Relaxed structures: Cu2O

A uniaxial stress strained Cu2O along [111]. Positive strain is tensile. The atoms and the rest of the lattice relaxed, so that the only stress is the imposed one.

Cu2O (Pn-3m), +1% uniaxial strain along [111], relaxed in PBEsol (VASP):
{"group": "R-3m", "cell": {"a": 5.956, "c": 7.403}, "sites": [["Cu", "3a", 0, 0, 0], ["Cu", "9e", 0, 0.5, 0], ["O", "6c", 0, 0, 0.2477]]}

Cu2O (Pn-3m), +2% uniaxial strain along [111], relaxed in PBEsol (VASP):
{"group": "R-3m", "cell": {"a": 5.926, "c": 7.477}, "sites": [["Cu", "3a", 0, 0, 0], ["Cu", "9e", 0, 0.5, 0], ["O", "6c", 0, 0, 0.2454]]}

Cu2O (Pn-3m), +3% uniaxial strain along [111], relaxed in PBEsol (VASP):
{"group": "R-3m", "cell": {"a": 5.896, "c": 7.55}, "sites": [["Cu", "3a", 0, 0, 0], ["Cu", "9e", 0, 0.5, 0], ["O", "6c", 0, 0, 0.2432]]}

Cu2O (Pn-3m), +3% uniaxial strain along [111], other dimensions held, relaxed in PBEsol (VASP):
{"group": "R-3m", "cell": {"a": 5.985, "c": 7.55}, "sites": [["Cu", "3a", 0, 0, 0], ["Cu", "9e", 0, 0.5, 0], ["O", "6c", 0, 0, 0.2456]]}
